Crystal record: VBi4Al7O18 (P2)

The starting structure is that of Bi4CrAl7O18 (P2), with Cr replaced by V.

Method
VASP relaxed the atoms and the lattice in PBE+U, with PBE PAW potentials (O, Al, V_pv, Bi), a 520 eV cutoff, Gaussian smearing of 0.05 eV, U = 3.25 eV on V d and 3×4×3 k-points along the computed cell's own vectors. r2SCAN was run once at that geometry, with no U, from the same starting spins. The spins are collinear and spin–orbit coupling is left out, so no moment has an orbital part. An atom's moment is the part within a sphere round it, so the atoms' moments needn't add up to the cell's. In a test, such moments on V to Ni lay typically 0.2 to 0.4 μB from measured ordered moments.

Computing times, on virtual CPUs of a shared Intel Xeon server
Method | k-points | Work | Runs | Total CPU time
PBE+U (VASP) | 3×4×3 | 1 cell of 30 atoms, relaxed | 3 | 66 min
r2SCAN (VASP) | 3×4×3 | 1 cell of 30 atoms, fixed geometry | 1 | 51 min
A total includes any relaxation, mostly from another method's geometry, and further runs for band edges, spin states, other properties or references, whose cells and meshes can differ.

The PBE+U formation energy is against the pure elements, each relaxed by the same method but with no U on V. It includes the fitted corrections of Wang et al. (2021) that the Materials Project uses: −0.687 eV for each O and −1.700 eV for each V. In a test on known compounds, such values lay typically 0.05 eV per atom from measured enthalpies, and over 0.18 in one case of ten. It doesn't show whether the crystal is stable against other compounds.

Structure
The crystal is monoclinic (P2). Its 30-atom cell in fractional coordinates:
a, b, c = 7.826, 5.84, 8.289 Å; α, β, γ = 90°, 90.06°, 90°
O 0.3733 0.2515 0.7173
O 0.6267 0.2515 0.2827
O 0.8835 0.7477 0.7921
O 0.1165 0.7477 0.2079
O 0.6254 0.7465 0.2909
O 0.3746 0.7465 0.7091
O 0.1225 0.2523 0.2086
O 0.8775 0.2523 0.7914
O 0.5 0.5138 0
O 0 0.4976 0.5
O 0.139 0.4997 0.9183
O 0.861 0.4997 0.0817
O 0.6431 0.5156 0.5894
O 0.3569 0.5156 0.4106
O 0.1435 0.9991 0.9378
O 0.8565 0.9991 0.0622
O 0.6502 0.9867 0.5644
O 0.3498 0.9867 0.4356
Al 0 0.2618 0
Al 0.5 0.7393 0.5
Al 0 0.737 0
Al 0.3513 0.5034 0.8423
Al 0.6487 0.5034 0.1577
Al 0.856 0.5012 0.6618
Al 0.144 0.5012 0.3382
V 0.5 0.2606 0.5
Bi 0.1715 0.9969 0.6736
Bi 0.8285 0.9969 0.3264
Bi 0.6766 0.9944 0.8286
Bi 0.3234 0.9944 0.1714

Spin moments in μB, in the same order of atoms:
PBE+U: −0.01 −0.01 0.00 0.00 0.00 0.00 0.00 0.00 0.00 0.00 0.00 0.00 0.00 0.00 0.00 0.00 0.00 0.00 0.00 0.00 0.00 0.00 0.00 0.00 0.00 1.88 0.00 0.00 0.00 0.00
r2SCAN: −0.01 −0.01 0.00 0.00 0.00 0.00 0.00 0.00 0.00 0.00 0.00 0.00 0.01 0.01 0.00 0.00 0.00 0.00 0.00 0.00 0.00 0.00 0.00 0.00 0.00 1.83 0.00 0.00 0.00 0.00

Results
Net spin moment of the 30-atom cell: PBE+U gives 2.00 μB, r2SCAN gives 2.01 μB
Formation energy: PBE+U gives −2.782 eV/atom
Volume: PBE+U gives 12.63 Å³ per atom

In PBE+U the state given has parallel spins, and a gap at the computed k-points. Its spins started with sizes of 3 μB on V. The crystal was relaxed from a start with parallel spins. No other order was tried, so the true one is left open. The relaxation kept the symmetry of the atoms and their starting spins. Any distortions of under 0.02 Å were then averaged out.